Computed properties of Eu2Ir3Pt (R-3m)

Eu2Ir3Pt was built from EuPt2 (Fd-3m) by replacing 75% of the Pt by Ir in an ordered pattern.

Method
PBEsol: plane-wave DFT (VASP), gave the structure
MACE-MPA-0: machine-learned potential, relaxed for itself
r2SCAN: meta-GGA DFT (VASP), relaxed for itself

Computing times, on virtual CPUs of a shared Intel Xeon server
Method | k-points | One run
PBEsol (VASP) | 8×8×8 | 3.2 min on 8 CPUs
r2SCAN (VASP) | 8×8×8 | 6.1 min on 16 CPUs
mBEEF (VASP) | 8×8×8 | 42 min on 4 CPUs
MACE-MPA-0 | n/a | under 1 s on 1 CPU
One run is the wall time to compute the 6-atom cell from scratch, at fixed geometry with those k-points, plus any analysis of its bands, orbitals and charges, which differs between methods.

PBEsol: Without U the 4f levels lie too near the Fermi level. r2SCAN: Without U the 4f levels lie too near the Fermi level. Bulk Eu2Ir3Pt was computed with parallel spins. At its relaxed geometry under PBEsol, one antiparallel start ends about 55 meV per magnetic atom higher, and no other order was tried.

Properties
Property | Method and value
Formation energy (eV/atom) | PBEsol gives −0.670, MACE-MPA-0 gives −0.599, r2SCAN gives −0.741
Spin moment per atom (μB) | PBEsol gives 2.15, r2SCAN gives 2.13
Volume per atom (Å³) | PBEsol gives 18.10, MACE-MPA-0 gives 18.91, r2SCAN gives 18.63
Bulk modulus (GPa) | MACE-MPA-0 gives 164

It has no band gap in PBEsol, and the states at the Fermi level are mainly Eu f and Ir d. r2SCAN-L in the program VASP has no result, as it failed a test of convergence.

Stability
At 0 K, MACE-MPA-0 finds no imaginary vibration in a supercell of 48 atoms. Its PBEsol energy of mixing from EuPt2 and EuIr2 in the Fd-3m structure is +5 meV/atom.

Structure
The crystal is trigonal (R-3m). Its primitive cell in extended XYZ format, in Å:
6
Lattice="0 3.7776 3.7776 3.7953 -0.0177 3.7953 3.7776 3.7776 0" pbc="T T T"
Eu 5.688 5.645 5.688
Eu 3.778 3.777 3.778
Ir 0.947 0.942 0.947
Ir 0.947 2.831 2.835
Ir 2.835 2.831 0.947
Pt 2.844 0.933 2.844